Relaxed structures from a DFT study of S on O's site in ZrO2 (P21/c)

They can include metastable forms and reference structures, such as a clean host or a free molecule. Learned potentials proposed many of the starting structures, and made any amorphous part.

A periodic cell (O95SZr48, charge +1, atomic moments summing to 0.8 μB), relaxed in r2SCAN:
144
Lattice="-4.2916 10.4506 -5.2504 -4.2916 -10.4506 -5.2504 -6.8758 0 10.5295" pbc="T T T"
Zr -7.707 0.161 -9.036
O -9.157 1.387 -7.979
O -8.74 -1.349 -7.761
O -6.972 -4.453 -7.03
Zr -10.345 -0.215 -6.75
Zr -8.069 -2.863 -6.355
Zr -8.287 2.611 -6.292
O -6.181 -1.981 -6.177
S -7.194 0.402 -6.17
O -6.393 3.398 -6.13
O -4.534 -9.209 -5.367
O -4.485 1.238 -5.36
O -4.536 6.482 -5.368
O -4.497 -4.011 -5.347
O -9.79 1.312 -5.334
O -9.256 -1.31 -5.123
O -7.371 -3.463 -4.419
O -7.38 7.002 -4.41
O -7.478 1.934 -4.292
Zr -5.642 -7.615 -4.154
Zr -5.613 -2.427 -4.162
Zr -10.797 -2.401 -4.137
Zr -5.62 2.834 -4.144
Zr -5.635 8.039 -4.146
Zr -8.57 -5.006 -3.737
Zr -3.386 -5.018 -3.723
Zr -8.545 0.194 -3.747
Zr -3.367 0.218 -3.711
Zr -3.39 5.422 -3.731
Zr -8.541 5.471 -3.697
O -6.831 -6.079 -3.459
O -6.794 -0.877 -3.473
O -6.775 4.412 -3.485
O -11.972 -0.876 -3.415
O -10.139 -3.879 -2.727
O -4.971 -3.867 -2.735
O -10.132 1.333 -2.714
O -4.973 1.344 -2.748
O -4.953 6.576 -2.735
O -4.54 -6.5 -2.518
O -9.633 -1.339 -2.509
O -4.472 -1.342 -2.52
O -9.629 3.873 -2.5
O -4.485 3.865 -2.526
O -2.655 -4.388 -1.781
O -7.83 -4.34 -1.809
O -7.802 0.832 -1.805
O -12.96 0.85 -1.753
O -2.643 0.852 -1.801
O -7.792 6.088 -1.791
Zr -6.128 -5.385 -1.525
Zr -11.212 -0.218 -1.504
Zr -6.059 -0.229 -1.528
Zr -6.052 5.007 -1.525
Zr -8.995 -2.811 -1.084
Zr -3.824 -2.824 -1.103
Zr -8.962 2.379 -1.107
Zr -3.825 2.385 -1.102
Zr -8.981 7.618 -1.084
O -7.247 -6.961 -0.811
O -7.239 -1.754 -0.819
O -2.072 -1.765 -0.826
O -12.404 -1.748 -0.771
O -2.07 3.441 -0.833
O -7.226 3.466 -0.839
O -7.256 8.718 -0.817
O -10.565 -3.948 -0.089
O -5.401 -3.94 -0.107
O -10.543 1.265 -0.089
O -5.39 1.257 -0.113
O -10.55 6.476 -0.092
O -5.391 6.476 -0.114
O -10.06 -6.489 0.125
O -4.968 -6.439 0.137
O -10.072 -1.266 0.119
O -4.906 -1.27 0.113
O -10.059 3.939 0.131
O -4.907 3.946 0.107
O -8.226 -3.485 0.835
O -8.206 1.742 0.821
O -3.066 1.739 0.825
O -8.233 6.957 0.831
O -8.258 -8.697 0.854
O -13.397 -3.462 0.88
O -13.399 1.733 0.939
Zr -6.529 -7.638 1.144
Zr -11.653 -2.405 1.128
Zr -6.485 -2.399 1.107
Zr -11.638 2.808 1.132
Zr -6.476 2.827 1.103
Zr -9.407 -5.014 1.537
Zr -9.364 0.214 1.509
Zr -4.246 0.21 1.532
Zr -9.402 5.423 1.537
O -7.68 -6.098 1.836
O -7.641 -0.856 1.802
O -2.475 -0.845 1.811
O -7.663 4.348 1.812
O -12.816 4.354 1.824
O -12.796 -0.808 1.899
O -10.986 -3.912 2.541
O -5.832 -3.883 2.533
O -10.97 1.295 2.548
O -5.818 1.341 2.519
O -10.98 6.542 2.538
O -10.387 -1.428 2.716
O -5.332 -1.349 2.747
O -5.338 3.881 2.741
O -10.491 -6.594 2.766
O -10.498 3.848 2.756
O -10.492 9.082 2.767
O -8.646 -4.406 3.474
O -8.66 0.838 3.467
O -3.486 0.875 3.452
O -8.656 6.075 3.475
Zr -6.91 -0.23 3.744
Zr -12.078 4.991 3.743
Zr -6.91 5.006 3.738
Zr -12.067 -5.466 3.751
Zr -6.903 -5.471 3.755
Zr -11.792 -0.322 3.771
Zr -9.841 -8.064 4.187
Zr -9.786 -2.903 4.182
Zr -9.805 2.394 4.175
Zr -4.683 2.392 4.156
Zr -9.831 7.595 4.169
O -8.071 -1.779 4.439
O -8.085 3.469 4.442
O -8.097 -7.006 4.47
O -6.26 1.26 5.148
O -10.925 -6.525 5.403
O -10.84 -1.302 5.393
O -5.767 -1.275 5.386
O -10.947 3.946 5.374
O -10.921 9.175 5.387
O -9.062 -3.501 6.11
O -9.072 1.753 6.106
Zr -7.333 -2.41 6.376
Zr -7.333 2.822 6.374
Zr -5.12 0.207 6.802
O -8.513 -0.872 7.073
O -8.518 4.36 7.06
O -6.689 1.331 7.789
Zr -7.78 -0.232 8.99

A periodic cell (O95SZr48, charge +3, atomic moments summing to 0.8 μB), relaxed in r2SCAN:
144
Lattice="-4.2916 10.4506 -5.2504 -4.2916 -10.4506 -5.2504 -6.8758 0 10.5295" pbc="T T T"
Zr -7.784 0.11 -9.072
O -9.161 1.292 -7.911
O -8.748 -1.333 -7.775
S -6.298 2.282 -7.487
O -6.919 -4.324 -7.067
Zr -10.399 -0.258 -6.765
Zr -8.094 -2.815 -6.346
O -6.424 3.373 -6.25
Zr -8.478 2.464 -6.232
O -6.403 -1.588 -6.039
O -4.528 -9.185 -5.354
O -4.532 -3.947 -5.358
O -4.539 1.274 -5.407
O -4.503 6.528 -5.381
O -9.824 1.244 -5.302
O -9.206 -1.261 -5.138
O -7.341 1.634 -4.657
O -7.339 -3.463 -4.451
O -7.368 6.968 -4.425
Zr -5.658 8.029 -4.158
Zr -5.643 -7.594 -4.144
Zr -10.781 -2.381 -4.13
Zr -5.626 -2.37 -4.14
Zr -5.607 2.783 -4.115
Zr -8.554 -4.981 -3.738
Zr -3.398 -4.991 -3.724
Zr -8.548 0.202 -3.71
Zr -3.363 0.23 -3.723
Zr -3.387 5.449 -3.732
Zr -8.551 5.459 -3.696
O -6.832 4.288 -3.512
O -6.824 -6.067 -3.449
O -11.968 -0.857 -3.411
O -6.824 -0.886 -3.407
O -4.962 1.356 -2.753
O -4.964 6.571 -2.752
O -10.125 -3.857 -2.725
O -4.962 -3.855 -2.723
O -10.109 1.359 -2.715
O -4.551 -6.551 -2.488
O -9.633 -1.318 -2.495
O -4.476 -1.324 -2.517
O -9.652 3.898 -2.49
O -4.48 3.882 -2.522
O -7.738 0.94 -1.871
O -2.649 -4.416 -1.758
O -7.814 -4.315 -1.81
O -2.641 0.88 -1.812
O -7.776 6.092 -1.818
O -12.961 0.885 -1.745
Zr -6.124 -5.381 -1.522
Zr -11.207 -0.18 -1.503
Zr -6.053 -0.22 -1.513
Zr -6.039 5.018 -1.528
Zr -8.99 -2.794 -1.073
Zr -3.83 -2.823 -1.101
Zr -8.942 2.419 -1.112
Zr -3.81 2.409 -1.089
Zr -8.981 7.614 -1.09
O -7.223 -6.978 -0.804
O -2.083 -1.762 -0.841
O -7.259 -1.702 -0.784
O -12.374 3.454 -0.781
O -7.215 3.509 -0.819
O -2.074 3.495 -0.799
O -7.243 8.687 -0.809
O -12.415 -1.676 -0.739
O -5.398 -3.955 -0.097
O -10.576 -3.912 -0.082
O -10.517 1.301 -0.114
O -5.369 1.276 -0.112
O -10.546 6.501 -0.083
O -5.382 6.506 -0.121
O -10.065 -6.464 0.132
O -4.902 -1.274 0.114
O -10.078 -1.244 0.139
O -10.024 3.977 0.125
O -4.894 3.971 0.111
O -4.969 -6.484 0.163
O -8.225 -3.473 0.837
O -8.172 1.743 0.795
O -3.043 1.74 0.83
O -8.209 6.973 0.829
O -8.272 -8.678 0.866
O -13.385 -3.437 0.864
O -13.37 1.708 0.945
Zr -11.654 -2.371 1.138
Zr -6.477 -2.397 1.118
Zr -11.538 2.836 1.096
Zr -6.458 2.846 1.108
Zr -6.585 -7.605 1.188
Zr -9.425 -4.976 1.544
Zr -9.312 0.22 1.504
Zr -4.255 0.22 1.526
Zr -9.357 5.451 1.532
O -7.625 -0.877 1.842
O -2.497 -0.863 1.802
O -7.649 4.36 1.827
O -12.764 4.463 1.759
O -7.703 -6.069 1.85
O -12.868 -0.771 1.96
O -10.987 -3.867 2.541
O -5.832 -3.881 2.54
O -10.816 1.283 2.491
O -5.809 1.355 2.521
O -10.96 6.577 2.537
O -5.306 -1.347 2.75
O -10.474 3.881 2.749
O -10.503 -6.562 2.774
O -10.462 -1.371 2.766
O -5.325 3.9 2.751
O -10.498 9.109 2.758
O -8.661 -4.376 3.489
O -8.594 0.873 3.475
O -3.497 0.875 3.456
O -8.64 6.114 3.466
Zr -6.894 5.029 3.746
Zr -11.99 5.142 3.691
Zr -12.074 -5.423 3.757
Zr -6.918 -5.433 3.765
Zr -11.878 -0.285 3.771
Zr -6.88 -0.217 3.755
Zr -9.769 2.398 4.149
Zr -9.846 -8.023 4.17
Zr -9.793 -2.862 4.193
Zr -4.688 2.406 4.158
Zr -9.791 7.642 4.164
O -8.077 -1.752 4.455
O -8.096 3.514 4.459
O -6.261 1.282 5.161
O -10.914 -6.496 5.419
O -10.884 -1.271 5.387
O -5.754 -1.261 5.384
O -11.048 3.968 5.358
O -10.95 9.18 5.358
O -9.091 -3.452 6.132
O -9.104 1.781 6.093
Zr -7.335 -2.379 6.361
Zr -7.34 2.846 6.378
Zr -5.127 0.22 6.809
O -8.516 -0.84 7.065
O -8.542 4.368 7.083
O -6.696 1.36 7.795
Zr -7.796 -0.211 8.976

A periodic cell (O95SZr48, charge +6), relaxed in r2SCAN:
144
Lattice="-4.2916 10.4506 -5.2504 -4.2916 -10.4506 -5.2504 -6.8758 0 10.5295" pbc="T T T"
Zr -7.7 0.107 -9.114
O -8.724 -1.436 -7.811
O -8.884 1.257 -7.795
O -6.925 -4.364 -7.055
Zr -10.363 -0.133 -6.843
Zr -8.22 -3.025 -6.465
Zr -8.245 2.579 -6.204
O -6.363 3.284 -6.152
O -6.416 -1.694 -6.104
S -7.088 -0.477 -5.43
O -4.541 1.215 -5.372
O -4.537 6.473 -5.356
O -4.56 -9.194 -5.328
O -4.538 -3.982 -5.332
O -8.579 -0.919 -5.332
O -9.821 1.306 -5.247
O -7.346 -3.39 -4.45
O -7.449 1.743 -4.402
Zr -5.646 8.027 -4.165
Zr -5.616 -7.6 -4.148
Zr -5.488 -2.625 -4.107
Zr -5.628 2.8 -4.132
Zr -10.921 -2.462 -4.039
O -6.691 -0.668 -3.971
Zr -3.385 5.395 -3.757
Zr -3.331 -5.073 -3.689
Zr -8.535 -4.984 -3.703
Zr -3.391 0.212 -3.719
Zr -8.561 5.473 -3.669
O -6.802 -6.046 -3.459
Zr -8.81 0.442 -3.487
O -6.832 4.33 -3.461
O -11.975 -0.85 -3.361
O -5.003 6.489 -2.756
O -10.117 -3.851 -2.682
O -4.922 -3.928 -2.694
O -5.008 1.329 -2.726
O -9.61 -1.278 -2.588
O -10.257 1.466 -2.596
O -4.54 -6.578 -2.494
O -4.63 -1.369 -2.532
O -9.643 3.931 -2.482
O -4.484 3.86 -2.517
O -7.784 -4.304 -1.816
O -2.692 0.84 -1.795
O -7.795 0.902 -1.801
O -7.774 6.133 -1.768
O -2.667 -4.446 -1.724
O -13.008 0.844 -1.714
Zr -6.114 -5.411 -1.508
Zr -6.087 4.972 -1.525
Zr -11.292 -0.198 -1.431
Zr -5.988 -0.134 -1.419
Zr -8.955 -2.777 -1.081
Zr -3.816 -2.84 -1.068
Zr -3.79 2.426 -1.085
Zr -8.968 7.648 -1.082
Zr -9.003 2.499 -1.005
O -7.213 -1.69 -0.912
O -7.271 -6.939 -0.795
O -2.099 -1.773 -0.827
O -7.238 3.492 -0.788
O -2.056 3.484 -0.794
O -12.459 -1.703 -0.709
O -6.971 8.728 -0.704
O -10.568 -3.913 -0.068
O -5.406 -3.943 -0.085
O -10.524 1.277 -0.052
O -5.369 1.299 -0.071
O -10.52 6.504 -0.086
O -5.398 6.534 -0.081
O -10.074 -6.465 0.136
O -4.95 -6.458 0.135
O -10.072 -1.255 0.093
O -4.896 -1.233 0.124
O -10.072 3.966 0.148
O -4.902 3.992 0.118
O -8.221 -3.428 0.818
O -8.293 -8.662 0.882
O -13.405 -3.454 0.89
O -3.107 -3.436 0.867
O -13.379 1.702 0.934
O -8.187 1.792 0.851
O -3.032 1.766 0.854
O -8.285 7.016 0.892
Zr -6.615 -7.551 1.138
Zr -11.645 -2.435 1.109
Zr -6.458 -2.398 1.107
Zr -11.65 2.807 1.119
Zr -6.458 2.887 1.15
Zr -9.42 -4.977 1.535
Zr -9.286 0.225 1.475
Zr -4.248 0.248 1.549
Zr -9.436 5.411 1.586
O -7.676 -6.003 1.826
O -7.566 -0.815 1.775
O -2.456 -0.798 1.802
O -12.792 4.352 1.841
O -7.657 4.4 1.831
O -12.809 -0.781 2.028
O -10.924 1.329 2.528
O -10.989 -3.875 2.565
O -5.824 -3.831 2.564
O -5.809 1.378 2.552
O -11.007 6.537 2.557
O -10.339 -1.4 2.698
O -10.519 9.086 2.748
O -10.489 -6.575 2.764
O -5.268 -1.319 2.776
O -10.487 3.862 2.77
O -5.328 3.925 2.76
O -8.663 -4.393 3.481
O -8.692 0.801 3.487
O -3.461 0.921 3.455
O -8.656 6.108 3.492
Zr -11.633 -0.215 3.633
Zr -12.034 -5.465 3.735
Zr -6.918 -5.423 3.769
Zr -6.896 -0.209 3.759
Zr -12.075 4.98 3.767
Zr -6.916 5.034 3.763
Zr -9.848 -8.044 4.196
Zr -9.748 -2.88 4.202
Zr -9.779 2.42 4.191
Zr -4.722 2.427 4.181
Zr -9.866 7.599 4.17
O -8.053 -1.775 4.447
O -8.082 3.473 4.45
O -8.093 -6.996 4.464
O -6.282 1.272 5.169
O -10.928 -1.334 5.347
O -10.955 9.168 5.338
O -10.909 -6.503 5.406
O -5.736 -1.259 5.383
O -10.97 3.928 5.387
O -9.089 -3.492 6.135
O -9.113 1.76 6.121
Zr -7.328 -2.403 6.387
Zr -7.34 2.819 6.388
Zr -5.143 0.219 6.819
O -8.561 -0.881 7.075
O -8.526 4.354 7.086
O -6.716 1.341 7.81
Zr -7.811 -0.219 8.98

A periodic cell (O95SZr48, charge +5, atomic moments summing to 0.8 μB), relaxed in r2SCAN:
144
Lattice="-4.2916 10.4506 -5.2504 -4.2916 -10.4506 -5.2504 -6.8758 0 10.5295" pbc="T T T"
Zr -7.7 0.124 -9.098
O -8.723 -1.372 -7.754
O -8.905 1.296 -7.831
O -6.924 -4.299 -7.036
Zr -10.354 -0.218 -6.757
Zr -8.239 -2.917 -6.376
Zr -8.25 2.597 -6.256
O -6.362 3.306 -6.149
O -6.457 -1.6 -6.048
S -6.865 -0.176 -5.391
O -4.471 1.252 -5.383
O -4.536 6.483 -5.355
O -4.551 -9.193 -5.339
O -4.541 -3.963 -5.34
O -9.762 1.319 -5.287
O -9.218 -1.244 -5.112
O -7.339 1.587 -4.518
O -7.354 -3.4 -4.423
O -7.385 6.993 -4.406
Zr -5.652 8.038 -4.152
Zr -5.617 -7.605 -4.148
Zr -5.512 -2.595 -4.13
Zr -10.838 -2.401 -4.116
Zr -5.58 2.83 -4.147
O -6.737 -0.668 -3.914
Zr -3.335 -5.057 -3.701
Zr -8.551 -4.996 -3.711
Zr -3.364 0.224 -3.722
Zr -3.385 5.447 -3.725
Zr -8.556 5.466 -3.684
Zr -8.863 0.285 -3.609
O -6.808 -6.057 -3.459
O -6.838 4.287 -3.481
O -11.956 -0.838 -3.402
O -4.93 -3.912 -2.711
O -10.118 -3.844 -2.711
O -4.992 1.343 -2.747
O -10.24 1.412 -2.662
O -5 6.542 -2.732
O -4.538 -6.552 -2.507
O -4.635 -1.354 -2.546
O -9.659 -1.293 -2.481
O -9.644 3.899 -2.506
O -4.476 3.878 -2.521
O -7.807 0.868 -1.889
O -7.802 -4.317 -1.812
O -2.674 0.85 -1.806
O -7.789 6.086 -1.8
O -2.658 -4.425 -1.746
O -13.004 0.854 -1.738
Zr -6.123 -5.401 -1.518
Zr -6.079 4.973 -1.529
Zr -11.287 -0.202 -1.437
Zr -6.017 -0.126 -1.448
Zr -8.973 -2.788 -1.076
Zr -3.822 -2.83 -1.082
Zr -8.977 2.444 -1.075
Zr -3.793 2.419 -1.089
Zr -8.979 7.629 -1.086
O -7.219 -1.698 -0.914
O -7.256 -6.943 -0.801
O -2.104 -1.757 -0.823
O -7.225 3.47 -0.813
O -2.067 3.489 -0.795
O -7.213 8.698 -0.813
O -12.461 -1.696 -0.711
O -10.571 -3.915 -0.074
O -5.402 -3.946 -0.1
O -10.518 1.279 -0.085
O -5.366 1.283 -0.09
O -10.546 6.491 -0.082
O -5.411 6.479 -0.099
O -10.06 -6.463 0.132
O -4.934 -6.47 0.123
O -10.088 -1.257 0.125
O -4.896 -1.243 0.117
O -10.05 3.954 0.126
O -4.9 3.965 0.115
O -8.22 -3.439 0.821
O -8.167 1.755 0.799
O -3.029 1.751 0.837
O -8.239 6.983 0.847
O -8.276 -8.676 0.862
O -13.396 -3.448 0.877
O -13.371 1.702 0.925
Zr -6.597 -7.566 1.131
Zr -11.642 -2.425 1.118
Zr -6.46 -2.395 1.099
Zr -11.632 2.819 1.105
Zr -6.458 2.867 1.131
Zr -9.415 -4.981 1.536
Zr -9.287 0.225 1.46
Zr -4.228 0.228 1.557
Zr -9.404 5.432 1.553
O -7.68 -6.034 1.827
O -7.587 -0.829 1.774
O -2.453 -0.821 1.819
O -12.801 4.345 1.837
O -7.658 4.369 1.827
O -12.801 -0.778 2.026
O -5.831 -3.859 2.537
O -10.916 1.333 2.507
O -5.801 1.367 2.538
O -10.984 -3.877 2.559
O -10.996 6.541 2.552
O -10.332 -1.411 2.702
O -5.323 3.917 2.75
O -10.496 -6.568 2.766
O -5.306 -1.331 2.756
O -10.485 3.866 2.758
O -10.512 9.089 2.755
O -8.653 -4.395 3.478
O -8.681 0.821 3.468
O -3.449 0.911 3.459
O -8.647 6.107 3.476
Zr -11.617 -0.21 3.634
Zr -12.065 -5.445 3.736
Zr -6.896 -0.214 3.75
Zr -6.902 5.04 3.746
Zr -6.905 -5.438 3.76
Zr -12.062 4.992 3.752
Zr -9.848 -8.041 4.19
Zr -9.745 -2.887 4.194
Zr -9.756 2.44 4.174
Zr -4.703 2.409 4.165
Zr -9.855 7.595 4.168
O -8.065 -1.766 4.447
O -8.095 -6.99 4.462
O -8.068 3.492 4.455
O -6.273 1.275 5.158
O -10.921 -1.315 5.349
O -10.918 -6.497 5.404
O -5.76 -1.263 5.384
O -10.953 3.953 5.387
O -10.954 9.169 5.361
O -9.086 -3.492 6.125
O -9.084 1.767 6.115
Zr -7.324 -2.406 6.383
Zr -7.329 2.836 6.39
Zr -5.137 0.216 6.805
O -8.555 -0.887 7.081
O -8.539 4.366 7.096
O -6.711 1.345 7.8
Zr -7.8 -0.221 8.983

A periodic cell (O95SZr48, charge +2), relaxed in r2SCAN:
144
Lattice="-4.2916 10.4506 -5.2504 -4.2916 -10.4506 -5.2504 -6.8758 0 10.5295" pbc="T T T"
Zr -7.783 0.137 -9.09
O -9.18 1.304 -7.929
O -8.757 -1.329 -7.772
S -6.315 2.134 -7.39
O -6.922 -4.317 -7.06
Zr -10.396 -0.252 -6.765
Zr -8.097 -2.806 -6.345
Zr -8.455 2.48 -6.251
O -6.365 3.305 -6.165
O -6.417 -1.577 -6.029
O -4.565 -9.18 -5.366
O -4.539 -3.947 -5.355
O -4.498 1.273 -5.355
O -4.519 6.525 -5.379
O -9.812 1.252 -5.317
O -9.216 -1.259 -5.133
O -7.365 1.658 -4.584
O -7.346 -3.457 -4.446
O -7.378 6.98 -4.417
Zr -5.659 8.033 -4.154
Zr -5.646 -7.589 -4.141
Zr -10.793 -2.384 -4.131
Zr -5.627 -2.363 -4.135
Zr -5.614 2.789 -4.099
Zr -8.559 -4.975 -3.735
Zr -3.387 -4.998 -3.72
Zr -8.556 0.213 -3.706
Zr -3.371 0.237 -3.719
Zr -8.558 5.465 -3.69
Zr -3.392 5.453 -3.73
O -6.828 4.313 -3.501
O -6.833 -6.061 -3.449
O -11.971 -0.864 -3.426
O -6.831 -0.883 -3.397
O -10.134 -3.857 -2.723
O -4.967 -3.848 -2.72
O -10.117 1.365 -2.72
O -4.97 1.355 -2.733
O -4.97 6.577 -2.747
O -4.563 -6.533 -2.487
O -9.647 -1.32 -2.488
O -4.482 -1.319 -2.509
O -9.659 3.903 -2.481
O -4.483 3.887 -2.508
O -7.821 -4.309 -1.809
O -12.942 0.898 -1.823
O -7.762 0.927 -1.844
O -2.647 0.881 -1.803
O -7.784 6.096 -1.81
O -2.67 -4.437 -1.739
Zr -6.124 -5.373 -1.52
Zr -11.216 -0.179 -1.505
Zr -6.066 -0.216 -1.505
Zr -6.047 5.02 -1.522
Zr -9.001 -2.792 -1.067
Zr -3.836 -2.822 -1.1
Zr -8.965 2.42 -1.096
Zr -3.817 2.41 -1.082
Zr -8.99 7.614 -1.083
O -7.225 -6.967 -0.808
O -2.087 -1.768 -0.845
O -7.267 -1.705 -0.778
O -7.229 3.513 -0.814
O -2.083 3.502 -0.798
O -7.25 8.689 -0.812
O -12.427 -1.67 -0.742
O -10.583 -3.912 -0.079
O -5.406 -3.946 -0.092
O -10.523 1.293 -0.117
O -5.379 1.279 -0.104
O -10.559 6.497 -0.077
O -5.387 6.509 -0.118
O -10.062 -6.459 0.131
O -4.91 -1.27 0.118
O -10.087 -1.248 0.145
O -10.061 3.961 0.143
O -4.905 3.975 0.116
O -4.965 -6.469 0.165
O -8.262 -8.678 0.842
O -8.231 -3.472 0.842
O -13.334 1.586 0.767
O -8.176 1.744 0.802
O -3.055 1.751 0.836
O -8.222 6.963 0.833
O -13.397 -3.43 0.865
Zr -11.668 -2.355 1.149
Zr -6.484 -2.393 1.124
Zr -11.637 2.818 1.118
Zr -6.47 2.85 1.111
Zr -6.578 -7.598 1.179
Zr -9.328 0.228 1.508
Zr -4.259 0.224 1.529
Zr -9.388 5.435 1.538
Zr -9.433 -4.973 1.552
O -7.632 -0.874 1.846
O -2.502 -0.857 1.799
O -7.665 4.36 1.832
O -12.753 4.497 1.751
O -7.708 -6.069 1.851
O -12.884 -0.788 1.964
O -10.995 -3.855 2.545
O -5.84 -3.877 2.546
O -10.797 1.304 2.49
O -5.813 1.359 2.522
O -10.975 6.575 2.547
O -10.511 -6.556 2.772
O -10.479 -1.35 2.773
O -5.31 -1.345 2.751
O -10.495 3.878 2.771
O -5.334 3.906 2.75
O -10.501 9.109 2.754
O -8.673 -4.366 3.497
O -8.591 0.878 3.484
O -3.501 0.877 3.454
O -8.651 6.111 3.471
Zr -6.903 5.034 3.748
Zr -12.009 5.109 3.701
Zr -12.074 -5.422 3.762
Zr -6.935 -5.439 3.777
Zr -11.915 -0.244 3.777
Zr -6.888 -0.215 3.755
Zr -9.846 -8.057 4.162
Zr -9.813 -2.841 4.196
Zr -9.775 2.402 4.161
Zr -4.688 2.412 4.154
Zr -9.806 7.638 4.163
O -8.108 -6.987 4.464
O -8.085 -1.75 4.456
O -8.094 3.515 4.462
O -6.257 1.286 5.158
O -10.916 -6.502 5.423
O -10.901 -1.264 5.396
O -5.763 -1.266 5.379
O -11.019 3.976 5.382
O -10.956 9.186 5.356
O -9.113 -3.425 6.143
O -9.084 1.783 6.109
Zr -7.345 -2.382 6.366
Zr -7.34 2.853 6.382
Zr -5.125 0.224 6.79
O -8.519 -0.836 7.064
O -8.541 4.381 7.084
O -6.699 1.355 7.789
Zr -7.804 -0.213 8.973

A periodic cell (O47SZr24, charge +2), relaxed in r2SCAN:
72
Lattice="6.0144 -5.2253 -5.2696 6.0144 5.2253 -5.2696 3.4302 0 10.5104" pbc="T T T"
O 8.525 0.883 -7.068
Zr 10.232 -0.227 -6.768
Zr 7.296 -2.817 -6.362
Zr 7.331 2.387 -6.367
O 9.023 -1.758 -6.082
O 10.828 1.291 -5.359
O 11.298 -1.335 -5.15
O 6.255 3.961 -5.175
O 6.227 -1.273 -5.143
O 8.022 -3.482 -4.355
O 8.023 1.811 -4.395
Zr 9.75 -2.385 -4.153
Zr 9.776 2.82 -4.139
Zr 6.874 0.227 -3.745
Zr 12.025 0.165 -3.744
O 8.617 -0.817 -3.481
O 5.507 -3.878 -2.696
O 5.272 1.339 -2.741
O 10.447 1.329 -2.738
O 5.76 -1.301 -2.526
O 10.928 -1.333 -2.528
O 5.81 3.873 -2.535
O 12.823 0.861 -1.88
O 2.441 0.867 -1.8
O 7.614 0.877 -1.802
Zr 14.551 -0.229 -1.578
Zr 4.158 -0.204 -1.537
Zr 9.356 -0.207 -1.546
Zr 6.337 -2.685 -1.052
Zr 6.342 2.332 -1.137
O 8.223 -1.881 -0.955
O 8.055 3.64 -0.931
O 3.029 -1.729 -0.772
S 7.568 -5.17 -0.552
O 4.852 1.245 -0.111
O 10.032 1.293 -0.13
O 5.362 -1.253 0.087
O 10.512 -1.242 0.088
O 7.252 1.746 0.728
O 7.151 -3.362 0.812
O 12.401 1.707 0.791
Zr 8.977 -2.395 1.064
Zr 8.986 2.795 1.128
Zr 0.852 0.141 1.453
Zr 6.115 0.248 1.471
Zr 11.199 0.205 1.518
O 7.825 -0.833 1.736
O 12.936 -0.856 1.824
O 2.659 -0.752 1.903
O 7.698 4.186 1.91
O 9.582 -3.892 2.456
O 9.622 1.345 2.502
O 4.504 1.352 2.496
O 5.06 -1.403 2.69
O 10.097 -1.356 2.73
O 10.109 3.873 2.71
O 6.79 0.876 3.413
Zr 3.733 -0.178 3.677
Zr 8.521 -0.223 3.72
Zr 5.651 -2.893 4.145
Zr 5.667 2.462 4.146
O 7.347 -1.744 4.435
O 7.347 3.529 4.496
O 9.165 -3.972 5.127
O 4.153 1.311 5.115
O 9.18 1.266 5.123
O 4.499 -1.279 5.337
O 6.385 1.752 6.086
Zr 8.101 -2.399 6.35
Zr 8.081 2.833 6.362
Zr 5.188 0.232 6.774
O 6.874 -0.901 7.067
